Relaxed structures: Zr6AlC4

In Zr6AlC4, one Al atom in 4 was replaced by Cd or Pb. All runs used one cell of 44 atoms, in which the atoms and the lattice relaxed.

Zr6AlC4 (P21/m), relaxed in HSE06:
{"group": "P2_1/m", "cell": {"a": 3.376, "b": 17.685, "c": 5.856, "beta": 106.75}, "sites": [["Al", "2e", 0.1601, 0.25, 0.3205], ["C", "4f", 0.089, 0.6217, 0.1782], ["C", "4f", 0.361, 0.5397, 0.7224], ["Zr", "2a", 0, 0, 0], ["Zr", "2e", 0.1442, 0.75, 0.2887], ["Zr", "4f", 0.2745, 0.0777, 0.549], ["Zr", "4f", 0.4633, 0.6483, 0.9268]]}

Cd substituting for Al in Zr6AlC4 (P21/m), 1 in 4, relaxed in r2SCAN:
{"group": "Cm", "cell": {"a": 6.784, "b": 35.613, "c": 5.889, "beta": 106.73}, "sites": [["Al", "2a", 0.2027, 0.5, 0.3188], ["Al", "4b", 0.0444, 0.25, 0.6778], ["C", "4b", 0.0803, 0.0644, 0.8223], ["C", "4b", 0.0804, 0.4352, 0.8211], ["C", "4b", 0.1695, 0.1861, 0.1779], ["C", "4b", 0.1695, 0.3139, 0.1778], ["C", "4b", 0.3055, 0.1452, 0.722], ["C", "4b", 0.3056, 0.3549, 0.7221], ["C", "4b", 0.4443, 0.1058, 0.2774], ["C", "4b", 0.4444, 0.3943, 0.2777], ["Cd", "2a", 0.2077, 0, 0.3211], ["Zr", "2a", 0.0505, 0, 0.7144], ["Zr", "2a", 0.058, 0.5, 0.7203], ["Zr", "4b", 0.125, 0.1255, 0.0003], ["Zr", "4b", 0.1252, 0.3744, 0.0003], ["Zr", "4b", 0.1972, 0.25, 0.2885], ["Zr", "4b", 0.2619, 0.4134, 0.5486], ["Zr", "4b", 0.2625, 0.087, 0.5497], ["Zr", "4b", 0.3565, 0.1994, 0.9262], ["Zr", "4b", 0.3566, 0.3006, 0.9259], ["Zr", "4b", 0.392, 0.4482, 0.0732], ["Zr", "4b", 0.3942, 0.0519, 0.0718], ["Zr", "4b", 0.4876, 0.3356, 0.4512], ["Zr", "4b", 0.4879, 0.1644, 0.451]]}

Cd substituting for Al in Zr6AlC4 (P21/m), 1 in 4, relaxed in PBEsol:
{"group": "Cm", "cell": {"a": 6.716, "b": 35.323, "c": 5.836, "beta": 106.73}, "sites": [["Al", "2a", 0.2026, 0.5, 0.3183], ["Al", "4b", 0.0445, 0.25, 0.6783], ["C", "4b", 0.0799, 0.0643, 0.8206], ["C", "4b", 0.08, 0.4353, 0.8194], ["C", "4b", 0.1698, 0.3138, 0.1793], ["C", "4b", 0.1699, 0.1862, 0.1794], ["C", "4b", 0.3056, 0.1451, 0.7225], ["C", "4b", 0.3057, 0.3549, 0.7225], ["C", "4b", 0.4442, 0.1058, 0.2769], ["C", "4b", 0.4443, 0.3942, 0.2773], ["Cd", "2a", 0.2077, 0, 0.3212], ["Zr", "2a", 0.0498, 0, 0.7147], ["Zr", "2a", 0.0588, 0.5, 0.7202], ["Zr", "4b", 0.125, 0.1255, 0.0003], ["Zr", "4b", 0.1252, 0.3744, 0.0002], ["Zr", "4b", 0.1971, 0.25, 0.2884], ["Zr", "4b", 0.2617, 0.4134, 0.5477], ["Zr", "4b", 0.2623, 0.087, 0.5487], ["Zr", "4b", 0.3565, 0.1993, 0.9263], ["Zr", "4b", 0.3566, 0.3008, 0.926], ["Zr", "4b", 0.3921, 0.448, 0.0733], ["Zr", "4b", 0.3942, 0.052, 0.0717], ["Zr", "4b", 0.4879, 0.3356, 0.452], ["Zr", "4b", 0.4881, 0.1644, 0.4518]]}

Cd substituting for Al in Zr6AlC4 (P21/m), 1 in 4, relaxed in HSE06:
{"group": "Cm", "cell": {"a": 6.758, "b": 35.492, "c": 5.865, "beta": 106.74}, "sites": [["Al", "2a", 0.0475, 0.5, 0.6822], ["Al", "4b", 0.2053, 0.25, 0.3214], ["C", "4b", 0.0804, 0.3139, 0.8221], ["C", "4b", 0.0805, 0.1861, 0.8221], ["C", "4b", 0.1696, 0.4352, 0.179], ["C", "4b", 0.1698, 0.0644, 0.1777], ["C", "4b", 0.3057, 0.1058, 0.7225], ["C", "4b", 0.3057, 0.3942, 0.7228], ["C", "4b", 0.4444, 0.1452, 0.2779], ["C", "4b", 0.4444, 0.3548, 0.278], ["Cd", "2a", 0.0426, 0, 0.6797], ["Zr", "2a", 0.1921, 0.5, 0.2791], ["Zr", "2a", 0.1992, 0, 0.2848], ["Zr", "4b", 0.0528, 0.25, 0.7115], ["Zr", "4b", 0.1249, 0.3744, 0.9998], ["Zr", "4b", 0.1251, 0.1255, 0.9998], ["Zr", "4b", 0.2621, 0.3357, 0.549], ["Zr", "4b", 0.2623, 0.1643, 0.549], ["Zr", "4b", 0.3561, 0.448, 0.929], ["Zr", "4b", 0.3582, 0.0519, 0.9277], ["Zr", "4b", 0.3932, 0.1994, 0.0733], ["Zr", "4b", 0.3932, 0.3006, 0.0729], ["Zr", "4b", 0.4875, 0.4129, 0.4503], ["Zr", "4b", 0.488, 0.0868, 0.4513]]}

Pb substituting for Al in Zr6AlC4 (P21/m), 1 in 4, relaxed in r2SCAN:
{"group": "Cm", "cell": {"a": 6.794, "b": 35.656, "c": 5.897, "beta": 106.75}, "sites": [["Al", "2a", 0.2038, 0.5, 0.3178], ["Al", "4b", 0.0443, 0.25, 0.6778], ["C", "4b", 0.0799, 0.4349, 0.8193], ["C", "4b", 0.0806, 0.0648, 0.8222], ["C", "4b", 0.1693, 0.3138, 0.1776], ["C", "4b", 0.1694, 0.1862, 0.1773], ["C", "4b", 0.3052, 0.1455, 0.7212], ["C", "4b", 0.3054, 0.3546, 0.7213], ["C", "4b", 0.4442, 0.1059, 0.2775], ["C", "4b", 0.4448, 0.3938, 0.2781], ["Pb", "2a", 0.2077, 0, 0.3261], ["Zr", "2a", 0.0458, 0, 0.7235], ["Zr", "2a", 0.0669, 0.5, 0.7274], ["Zr", "4b", 0.1247, 0.1258, 0.9996], ["Zr", "4b", 0.125, 0.374, 0.9991], ["Zr", "4b", 0.197, 0.25, 0.2883], ["Zr", "4b", 0.262, 0.4131, 0.5486], ["Zr", "4b", 0.2625, 0.0875, 0.5493], ["Zr", "4b", 0.3563, 0.1995, 0.9256], ["Zr", "4b", 0.3565, 0.3005, 0.9257], ["Zr", "4b", 0.39, 0.4473, 0.0731], ["Zr", "4b", 0.3956, 0.0524, 0.0696], ["Zr", "4b", 0.4874, 0.3354, 0.4509], ["Zr", "4b", 0.4879, 0.1646, 0.4504]]}

Pb substituting for Al in Zr6AlC4 (P21/m), 1 in 4, relaxed in PBEsol:
{"group": "Cm", "cell": {"a": 6.73, "b": 35.37, "c": 5.842, "beta": 106.74}, "sites": [["Al", "2a", 0.2039, 0.5, 0.3168], ["Al", "4b", 0.0445, 0.25, 0.6786], ["C", "4b", 0.0796, 0.435, 0.8175], ["C", "4b", 0.08, 0.0647, 0.8205], ["C", "4b", 0.1696, 0.3136, 0.1792], ["C", "4b", 0.1698, 0.1863, 0.179], ["C", "4b", 0.3053, 0.1454, 0.7217], ["C", "4b", 0.3055, 0.3547, 0.7217], ["C", "4b", 0.4441, 0.106, 0.2768], ["C", "4b", 0.4445, 0.3937, 0.2776], ["Pb", "2a", 0.2075, 0, 0.3261], ["Zr", "2a", 0.0452, 0, 0.7239], ["Zr", "2a", 0.0677, 0.5, 0.7272], ["Zr", "4b", 0.1247, 0.1258, 0.9994], ["Zr", "4b", 0.1248, 0.374, 0.999], ["Zr", "4b", 0.1971, 0.25, 0.2886], ["Zr", "4b", 0.2617, 0.4131, 0.5475], ["Zr", "4b", 0.2622, 0.0873, 0.548], ["Zr", "4b", 0.3563, 0.1994, 0.926], ["Zr", "4b", 0.3565, 0.3007, 0.9261], ["Zr", "4b", 0.3903, 0.4472, 0.0731], ["Zr", "4b", 0.3954, 0.0525, 0.0694], ["Zr", "4b", 0.4877, 0.3354, 0.4519], ["Zr", "4b", 0.488, 0.1646, 0.4514]]}

Pb substituting for Al in Zr6AlC4 (P21/m), 1 in 4, relaxed in HSE06:
{"group": "Cm", "cell": {"a": 6.766, "b": 35.527, "c": 5.873, "beta": 106.75}, "sites": [["Al", "2a", 0.2036, 0.5, 0.3174], ["Al", "4b", 0.0445, 0.25, 0.6786], ["C", "4b", 0.0799, 0.4349, 0.8195], ["C", "4b", 0.0806, 0.0648, 0.8222], ["C", "4b", 0.1693, 0.3138, 0.1776], ["C", "4b", 0.1694, 0.1862, 0.1772], ["C", "4b", 0.3052, 0.1455, 0.7213], ["C", "4b", 0.3054, 0.3546, 0.7214], ["C", "4b", 0.4442, 0.1059, 0.2773], ["C", "4b", 0.4447, 0.3939, 0.2779], ["Pb", "2a", 0.2076, 0, 0.3254], ["Zr", "2a", 0.0461, 0, 0.724], ["Zr", "2a", 0.0667, 0.5, 0.7276], ["Zr", "4b", 0.1246, 0.1258, 0.9995], ["Zr", "4b", 0.1249, 0.374, 0.999], ["Zr", "4b", 0.197, 0.25, 0.2881], ["Zr", "4b", 0.262, 0.4131, 0.5488], ["Zr", "4b", 0.2625, 0.0875, 0.5492], ["Zr", "4b", 0.3564, 0.1994, 0.9263], ["Zr", "4b", 0.3567, 0.3006, 0.9264], ["Zr", "4b", 0.39, 0.4473, 0.0725], ["Zr", "4b", 0.3953, 0.0525, 0.0692], ["Zr", "4b", 0.4874, 0.3355, 0.4508], ["Zr", "4b", 0.4879, 0.1645, 0.4503]]}
